Relaxed structures: K2PdS2

In K2PdS2, every S atom was replaced by O or Se. Each began in the structure of K2PdS2, and the atoms and the lattice relaxed within its symmetry.

K2PdS2 (Cmc21), relaxed in MS-B86bl (VASP):
{"group": "Cmc2_1", "cell": {"a": 3.654, "b": 11.836, "c": 12.146}, "sites": [["K", "4a", 0, 0.0769, 0.9996], ["K", "4a", 0, 0.3291, 0.7931], ["Pd", "4a", 0, 0.3714, 0.1316], ["S", "4a", 0, 0.0542, 0.735], ["S", "4a", 0, 0.2016, 0.5272]]}

K2PdO2 (Cmc21), relaxed in MS-B86bl (VASP):
{"group": "Cmc2_1", "cell": {"a": 3.165, "b": 11.343, "c": 9.79}, "sites": [["K", "4a", 0, 0.1048, 0.9812], ["K", "4a", 0, 0.3515, 0.8031], ["O", "4a", 0, 0.0289, 0.7201], ["O", "4a", 0, 0.2108, 0.5462], ["Pd", "4a", 0, 0.3788, 0.1359]]}

K2PdSe2 (Cmc21), relaxed in MS-B86bl (VASP):
{"group": "Cmc2_1", "cell": {"a": 3.813, "b": 12.274, "c": 12.611}, "sites": [["K", "4a", 0, 0.0727, 0.0022], ["K", "4a", 0, 0.3256, 0.7897], ["Pd", "4a", 0, 0.3709, 0.1316], ["Se", "4a", 0, 0.0539, 0.7366], ["Se", "4a", 0, 0.2036, 0.5264]]}

K2PdSe2 (Cmc21), held on the lattice of K2PdS2, relaxed in MS-B86bl (VASP):
{"group": "Cmc2_1", "cell": {"a": 3.654, "b": 11.835, "c": 12.147}, "sites": [["K", "4a", 0, 0.0695, 0.0031], ["K", "4a", 0, 0.3239, 0.7892], ["Pd", "4a", 0, 0.3697, 0.1318], ["Se", "4a", 0, 0.0505, 0.7424], ["Se", "4a", 0, 0.2082, 0.5201]]}
